Orthorhombic Y3AlSe2 from first principles

The starting structure is a calculated one from the Alexandria database (agm005642912).

How was it computed?
The geometry is from r2SCAN (our DFT code, 500 eV cutoff) under symmetry constraints. Values from PBEsol (our DFT code) and the machine-learned potential PET-MAD-S 1.6 follow a separate relaxation.

Computing times, on virtual CPUs of a shared AMD EPYC server
Method | k-points | One run
r2SCAN (our DFT code) | 9×9×9 | 69 s on 1 CPU
r2SCAN (VASP) | 9×9×9 | not given
PBEsol (our DFT code) | 9×9×9 | 36 s on 1 CPU
r2SCAN-L (VASP) | 9×9×9 | not given
r2SCAN+rVV10 (VASP) | 9×9×9 | not given
HSE06 (our DFT code) | 9×9×9 | 40 s on 12 CPUs
HSE12s (our DFT code) | 9×9×9 | 46 s on 12 CPUs
PET-MAD-S 1.6 | n/a | under 1 s on 1 CPU
One run is the wall time to compute the 6-atom cell from scratch, at fixed geometry with those k-points, plus any analysis of its bands, orbitals and charges, which differs between methods.

The density of states is a broadened average over interpolated bands, and can be 20% or more from the value at the Fermi level itself.

Where are the atoms?
{"space_group": "Immm (No. 71)", "abc_angstrom": [3.992, 5.873, 12.863], "angles": [90, 90, 90], "sites": [["Al", "2d", 0, 0.5, 0], ["Se", "4j", 0.5, 0, 0.1676], ["Y", "2a", 0, 0, 0], ["Y", "4i", 0, 0, 0.3307]]}

What does the calculation predict?
Property | Method and value
Formation energy (eV/atom) | r2SCAN gives −1.512, PBEsol gives −1.354, PET-MAD-S 1.6 gives −1.528
Volume per atom (Å³) | r2SCAN gives 25.13, PBEsol gives 24.06, PET-MAD-S 1.6 gives 25.71
Bulk modulus (GPa) | PBEsol gives 72, PET-MAD-S 1.6 gives 64
Density of states at E_F (states/eV per atom) | r2SCAN gives 0.21, PBEsol gives 0.25
Shear modulus (GPa) | PBEsol gives 42, PET-MAD-S 1.6 gives 45
Debye temperature from elasticity (K) | PBEsol gives 326, PET-MAD-S 1.6 gives 340
Highest phonon at Γ (cm⁻¹) | PBEsol gives 301, PET-MAD-S 1.6 gives 309

It has no band gap in r2SCAN, and the states at the Fermi level are mainly Y d. It has none in HSE06 or HSE12s either.

What is known of its stability?
At 0 K, PBEsol finds no imaginary vibration at the zone centre.